Crystal record: SrAl2S4 (I422)

The starting structure is a calculated one from the Alexandria database (agm002133621).

Method
Structure relaxed by r2SCAN in the program VASP. Also run on that structure: the hybrid HSE06 (VASP). Relaxed separately: PBEsol (Quantum ESPRESSO) and the machine-learned potential MACE-MPA-0+D3(BJ).

Computing times, on virtual CPUs of a shared Intel Xeon server
Method | k-points | One run
r2SCAN (VASP) | 5×5×5 | not given
PBEsol (Quantum ESPRESSO) | 5×5×5 | 1.8 min on 1 CPU
r2SCAN+SOC (VASP) | 5×5×5 | not given
mTASK (VASP) | 5×5×5 | not given
HSE06 (VASP) | 3×3×3 | not given
DD-RSH-CAM (VASP) | 3×3×3 | not given
HSE06+BSE (VASP) | 6×6×6 | not given
MACE-MPA-0+D3(BJ) | n/a | under 1 s on 1 CPU
One run is the wall time to compute the 7-atom cell from scratch, at fixed geometry with those k-points, plus any analysis of its bands, orbitals and charges, which differs between methods. One run of DD-RSH-CAM (VASP) leaves out the run for its permittivity. The time of a method with +BSE in its name includes its semilocal bands and screening, but not the run whose gap it borrows.

The formation energy's elemental references include the S8 molecule.

Structure
The crystal is tetragonal, I422 (No. 97), with a = 7.497 Å, c = 5.887 Å. Its sites are Al 4c (0, 1/2, 0); S 8j (0.339, 0.161, 1/4); Sr 2a (0, 0, 0).

Stability
At 0 K, r2SCAN finds no imaginary vibration at the zone centre.

Properties
Band gap (eV): r2SCAN gives 4.34, HSE06 gives 4.97, PBEsol gives 3.68
Formation energy (eV/atom): r2SCAN gives −1.689, PBEsol gives −1.476, MACE-MPA-0+D3(BJ) gives −1.559
Volume per atom (Å³): r2SCAN gives 23.63, PBEsol gives 22.71, MACE-MPA-0+D3(BJ) gives 22.83
Mean static permittivity: PBEsol gives 9.4
Bulk modulus (GPa): PBEsol gives 40, MACE-MPA-0+D3(BJ) gives 44
Harmonic-mean electron mass (m_e): r2SCAN gives 0.588, PBEsol gives 0.453
Harmonic-mean hole mass (m_e): r2SCAN gives 1.38
Long-wavelength refractive index: PBEsol gives 2.20
Shear modulus (GPa): PBEsol gives 25, MACE-MPA-0+D3(BJ) gives 27
Debye temperature from elasticity (K): PBEsol gives 348, MACE-MPA-0+D3(BJ) gives 362
Highest TO phonon at Γ (cm⁻¹): PBEsol gives 508, MACE-MPA-0+D3(BJ) gives 510

In r2SCAN the gap is indirect; the valence edge is mainly S p; the conduction edge is mainly Sr d and Al p. Excitons were added by the Bethe-Salpeter equation (HSE06+BSE, in VASP), on PBEsol bands moved rigidly to the gap of HSE06. The equation's k-mesh and limited bands can put its refractive index 5% off, or 10% near the absorption edge. HSE06's gap is often 1 to 3 eV too narrow in a wide-gap crystal, and about 1 eV in a thin film, which puts the excitons too low by as much, and an index up to 15% too high. In HSE06+BSE, the mean refractive index at 589 nm is 2.35.